Crystal record: Ba4CrO6 (R-3c)

The starting structure is that of Ba4PtO6 (R-3c), with Pt replaced by Cr.

Method
VASP relaxed the atoms and the lattice in PBE+U, with PBE PAW potentials (O, Cr_pv, Ba_sv_GW), a 520 eV cutoff, Gaussian smearing of 0.05 eV, U = 3.7 eV on Cr d and 3×3×3 k-points along the computed cell's own vectors. r2SCAN was run once at that geometry, with no U, from the same starting spins. Its potential for Cr has the 3p shell in the core. The spins are collinear and spin–orbit coupling is left out, so no moment has an orbital part. An atom's moment is the part within a sphere round it, so the atoms' moments needn't add up to the cell's. In a test, such moments on V to Ni lay typically 0.2 to 0.4 μB from measured ordered moments. In a test, a search of spin orders like the one below ended with antiparallel spins for three in four known antiferromagnets, and with parallel ones for seven in eight ferromagnets.

Computing times, on virtual CPUs of a shared server
Method | k-points | Work | Runs | Total CPU time
PBE+U (VASP) | 3×3×3 | 1 cell of 22 atoms, relaxed | 3 | 3.9 h
r2SCAN (VASP) | 3×3×3 | 1 cell of 22 atoms, fixed geometry | 1 | 1.8 h
A total includes any relaxation, mostly from another method's geometry, and further runs for band edges, spin states, other properties or references, whose cells and meshes can differ.

The PBE+U formation energy is against the pure elements, each relaxed by the same method but with no U on Cr. It includes the fitted corrections of Wang et al. (2021) that the Materials Project uses: −0.687 eV for each O and −1.999 eV for each Cr. In a test on known compounds, such values lay typically 0.05 eV per atom from measured enthalpies, and over 0.18 in one case of ten. It doesn't show whether the crystal is stable against other compounds.

Results
Property | Method and value
Net spin moment of the 22-atom cell | PBE+U gives 4.00 μB, r2SCAN gives 4.00 μB
Formation energy | PBE+U gives −2.743 eV/atom
Volume | PBE+U gives 17.57 Å³ per atom

In PBE+U the state given has parallel spins, and a gap at the computed k-points. Its spins started with sizes of 4 μB on Cr. The crystal was first relaxed from a start with parallel spins, and one other pattern of signs was then tried at that geometry. The first state is the one given. The other had antiparallel spins that cancel, and lay 333 meV per atom of Cr above it. An order that wasn't tried may lie lower. The relaxation kept the symmetry of the atoms and their starting spins. Any distortions of under 0.02 Å were then averaged out.

Structure
The crystal is trigonal (R-3c). Its 22-atom cell in fractional coordinates:
a, b, c = 7.285, 7.285, 7.285 Å; α, β, γ = 89.03°, 89.03°, 89.03°
O 0.7615 0.4427 0.5719
O 0.5719 0.7615 0.4427
O 0.4427 0.5719 0.7615
O 0.0573 0.7385 0.9281
O 0.9281 0.0573 0.7385
O 0.7385 0.9281 0.0573
O 0.2385 0.5573 0.4281
O 0.4281 0.2385 0.5573
O 0.5573 0.4281 0.2385
O 0.9427 0.2615 0.0719
O 0.2615 0.0719 0.9427
O 0.0719 0.9427 0.2615
Cr 0 0 0
Cr 0.5 0.5 0.5
Ba 0.25 0.25 0.25
Ba 0.75 0.75 0.75
Ba 0.1216 0.3784 0.75
Ba 0.75 0.1216 0.3784
Ba 0.3784 0.75 0.1216
Ba 0.8784 0.6216 0.25
Ba 0.25 0.8784 0.6216
Ba 0.6216 0.25 0.8784

Spin moments in μB, in the same order of atoms:
PBE+U: −0.04 −0.04 −0.04 −0.04 −0.04 −0.04 −0.04 −0.04 −0.04 −0.04 −0.04 −0.04 2.19 2.19 0.00 0.00 0.00 0.00 0.00 0.00 0.00 0.00
r2SCAN: −0.03 −0.03 −0.03 −0.03 −0.03 −0.03 −0.03 −0.03 −0.03 −0.03 −0.03 −0.03 2.11 2.11 0.00 0.00 0.00 0.00 0.00 0.00 0.00 0.00